Monoclinic AgCdInSe3 from first principles

The starting structure is a calculated one, made by putting other elements into a structure from the Materials Project or the Crystallography Open Database and relaxing it with the learned potential PET-OMat.

How was it computed?
The geometry is from HSE06 (our DFT code, 420 eV cutoff) under symmetry constraints. Single-point runs followed with r2SCAN+SOC (our DFT code). Values from r2SCAN (our DFT code) follow a separate relaxation.

Computing times, on virtual CPUs of a shared AMD EPYC server
Method | k-points | One run
HSE06 (our DFT code) | 6×4×6 | 90 s on 4 CPUs
r2SCAN (our DFT code) | 6×4×6 | 74 s on 1 CPU
r2SCAN+SOC (our DFT code) | 6×4×6 | 2 min on 2 CPUs
HSE12s (VASP) | 3×3×3 | not given
One run is the wall time to compute the 6-atom cell from scratch, at fixed geometry with those k-points, plus any analysis of its bands, orbitals and charges, which differs between methods.

Where are the atoms?
{"space_group": "Cm (No. 8)", "abc_angstrom": [14.326, 4.295, 6.174], "angles": [90, 115.51, 90], "sites": [["Se", "2a", 0.166, 0, 0.4347], ["Se", "2a", 0.4994, 0, 0.7533], ["Se", "2a", 0.8297, 0, 0.0838], ["Ag", "2a", 0.9996, 0, 0.0032], ["Cd", "2a", 0.3341, 0, 0.3414], ["In", "2a", 0.6628, 0, 0.6846]]}

Cd has 4 Se at 2.62 to 2.71 Å; In has 4 Se at 2.55 to 2.66 Å; Ag has 4 Se at 2.64 to 2.70 Å.

What is known of its stability?
At 0 K, PBEsol in our DFT code finds no imaginary vibration at the zone centre.

What does the calculation predict?
Method | Band gap (eV) | Formation energy (eV/atom) | Volume per atom (Å³)
HSE06 | 0.74 | −0.610 | 28.57
r2SCAN | 0.20 | −0.598 | 28.38
r2SCAN+SOC | 0.20 | n/a | n/a

PBEsol in our DFT code disagrees on the formation energy, giving −0.425 eV/atom. The machine-learned potential MACE-MPA-0+D3(BJ) disagrees on the formation energy, giving −0.441 eV/atom.